Monoclinic Lu2Cu2Co2AsP3 from first principles

Lu2Cu2Co2AsP3 was modelled from LaCuCoP2 (I-4m2) by replacing La by Lu, then replacing 25% of the P by As in an ordered pattern.

How was it computed?
The geometry is from r2SCAN (VASP, 500 eV cutoff) under symmetry constraints. Values from the machine-learned potential SevenNet-l3i5 follow a separate relaxation.

Computing times, on virtual CPUs of a shared Intel Xeon server
Method | k-points | One run
r2SCAN (VASP) | 6×7×7 | not given
r2SCAN (GPAW) | 6×7×7 | 10 min on 8 CPUs
SevenNet-l3i5 | n/a | under 1 s on 1 CPU
PBEsol+DMFT (w2dynamics) | 8×6×8 | not given
One run is the wall time to compute the 10-atom cell from scratch, at fixed geometry with those k-points, plus any analysis of its bands, orbitals and charges, which differs between methods. DMFT's k-points and times are for primitive cells, which can have fewer atoms, and one run covers its bands and all the iterations of its loop.

The properties listed below are for a state with no moment on Co. The formation energy's elemental references include orthorhombic P. The density of states is a broadened average over interpolated bands, and can be 20% or more from the value at the Fermi level itself.

Where are the atoms?
Monoclinic, C2 (No. 5), with a = 5.417 Å, b = 9.604 Å, c = 5.468 Å, β = 90.5°
As 2a (0, 0.619, 0)
P 2b (0, 0.119, 1/2), 2b (0, 0.882, 1/2), 2a (0, 0.368, 0)
Co 4c (0.241, 0.253, 0.262)
Cu 4c (0.246, 0.255, 0.738)
Lu 2a (0, 0.998, 0), 2b (0, 0.499, 1/2)

What is known of its stability?
At 0 K, SevenNet-l3i5 finds no imaginary vibration in a supercell of 80 atoms. Its r2SCAN energy of mixing from LuCuCoP2 and LuCuCoAs2 in the I-4m2 structure is +5 meV/atom.

What does the calculation predict?
Method | Formation energy (eV/atom) | Volume per atom (Å³) | Bulk modulus (GPa) | Density of states within 0.4 eV of E_F (states/eV per atom)
r2SCAN | −0.708 | 14.22 | n/a | 0.34
SevenNet-l3i5 | −0.713 | 14.54 | 129 | n/a

It has no band gap in r2SCAN. Dynamical mean-field theory (PBEsol+DMFT in w2dynamics; U = 7.3 eV and J = 0.88 eV on Co d; a static U of 2 eV on As p and 2 eV on P p; no 4f states) describes the paramagnet at 600 K. Such results depend on U and J, and some true Mott insulators stay metals. The paramagnet is a Fermi liquid. It has a mass enhancement of 1.2 and no large unscreened d moment.